Relaxed structures: ZnGa2O4

In ZnGa2O4, one Zn atom in 4 was replaced by Cr, Mo or Ru. All runs used one cell of 28 atoms, in which the atoms and the lattice relaxed.

Cr substituting for Zn in ZnGa2O4 (I41/amd), 1 in 4, spin-polarized, relaxed in r2SCAN (VASP) (doubtful: the cell's symmetry or starting geometry may have kept it from a lower structure):
{"group": "P-4m2", "cell": {"a": 5.901, "c": 8.441}, "sites": [["Cr", "1d", 0, 0, 0.5], ["Ga", "4j", 0, 0.2513, 0.1227], ["Ga", "4k", 0.2512, 0.5, 0.3729], ["O", "4j", 0, 0.2275, 0.8873], ["O", "4j", 0, 0.2745, 0.3575], ["O", "4k", 0.2287, 0.5, 0.1359], ["O", "4k", 0.2718, 0.5, 0.6116], ["Zn", "1b", 0.5, 0.5, 0], ["Zn", "2g", 0, 0.5, 0.7501]]}

Cr substituting for Zn in ZnGa2O4 (I41/amd), 1 in 4, spin-polarized, relaxed in PBEsol (VASP) (doubtful: the cell's symmetry or starting geometry may have kept it from a lower structure):
{"group": "P-4m2", "cell": {"a": 5.916, "c": 8.397}, "sites": [["Cr", "1d", 0, 0, 0.5], ["Ga", "4j", 0, 0.2511, 0.1233], ["Ga", "4k", 0.2512, 0.5, 0.3734], ["O", "4j", 0, 0.227, 0.8863], ["O", "4j", 0, 0.2742, 0.361], ["O", "4k", 0.228, 0.5, 0.1357], ["O", "4k", 0.2724, 0.5, 0.6127], ["Zn", "1b", 0.5, 0.5, 0], ["Zn", "2g", 0, 0.5, 0.7498]]}

Mo substituting for Zn in ZnGa2O4 (I41/amd), 1 in 4, spin-polarized, relaxed in r2SCAN (VASP):
{"group": "P-4m2", "cell": {"a": 6.031, "c": 8.249}, "sites": [["Ga", "4j", 0, 0.2524, 0.1219], ["Ga", "4k", 0.2545, 0.5, 0.3722], ["Mo", "1d", 0, 0, 0.5], ["O", "4j", 0, 0.2219, 0.8824], ["O", "4j", 0, 0.2908, 0.3645], ["O", "4k", 0.2239, 0.5, 0.1314], ["O", "4k", 0.2766, 0.5, 0.6158], ["Zn", "1b", 0.5, 0.5, 0], ["Zn", "2g", 0, 0.5, 0.7496]]}

Mo substituting for Zn in ZnGa2O4 (I41/amd), 1 in 4, spin-polarized, relaxed in PBEsol (VASP):
{"group": "P-4m2", "cell": {"a": 6.008, "c": 8.336}, "sites": [["Ga", "4j", 0, 0.2522, 0.121], ["Ga", "4k", 0.2557, 0.5, 0.3724], ["Mo", "1d", 0, 0, 0.5], ["O", "4j", 0, 0.2231, 0.883], ["O", "4j", 0, 0.2841, 0.3663], ["O", "4k", 0.2246, 0.5, 0.1341], ["O", "4k", 0.2745, 0.5, 0.6143], ["Zn", "1b", 0.5, 0.5, 0], ["Zn", "2g", 0, 0.5, 0.7501]]}
